Ti2Cr2CN3 (Cmm2)

This crystal was derived from Ti4CN3 (Cmmm; itself made from TiN by substitution) by making a 2 + 2 superlattice of Ti and Cr (001) planes ({110} on the underlying cubic axes).

We optimised the atoms and lattice with plane-wave PBEsol in VASP, keeping the symmetry. We then ran revTPSS (VASP) on the result. For comparison we relaxed it with the machine-learned potential MACE-MPA-0.

Computing times, on virtual CPUs of a shared Intel Xeon server
Method | k-points | One run
PBEsol (VASP) | 7×7×5 | 3.2 min on 6 CPUs
revTPSS (VASP) | 7×7×5 | 11 min on 4 CPUs
MACE-MPA-0 | n/a | under 1 s on 1 CPU
One run is the wall time to compute the 16-atom cell from scratch, at fixed geometry with those k-points, plus any analysis of its bands, orbitals and charges, which differs between methods.

The formation energy's elemental references include diamond-cubic C. Bulk Ti2Cr2CN3 (2 + 2 superlattice) was computed with parallel spins. At its relaxed geometry under PBEsol, the lower of two antiparallel starts ends about 30 meV per magnetic atom higher, and no other order was tried.

The crystal is orthorhombic (Cmm2). Its primitive cell in POSCAR format:
Ti2Cr2CN3
1.0
5.1074 0.0158 0
-1.6853 4.8213 0
0 0 5.7848
C N Cr Ti
2 6 4 4
Direct
0 0 0.2349
0 0 0.7488
0 0.5 0.0145
0 0.5 0.5002
0.5 0.5 0.2387
0.5 0.5 0.7502
0.5 0 0.0145
0.5 0 0.5002
0.7594 0.7594 0.9904
0.7551 0.2449 0.2547
0.2449 0.7551 0.2547
0.2406 0.2406 0.9904
0.7506 0.7506 0.492
0.7489 0.2511 0.7619
0.2511 0.7489 0.7619
0.2494 0.2494 0.492

Property | Method and value
Formation energy (eV/atom) | PBEsol gives −1.054, MACE-MPA-0 gives −0.977
Spin moment per atom (μB) | PBEsol gives 0.46, revTPSS gives 0.52
Volume per atom (Å³) | PBEsol gives 8.91, MACE-MPA-0 gives 8.78
Bulk modulus (GPa) | MACE-MPA-0 gives 225

It has no band gap in PBEsol, and the states at the Fermi level are mainly Cr d.

At 0 K, MACE-MPA-0 finds no imaginary vibration in a supercell of 64 atoms.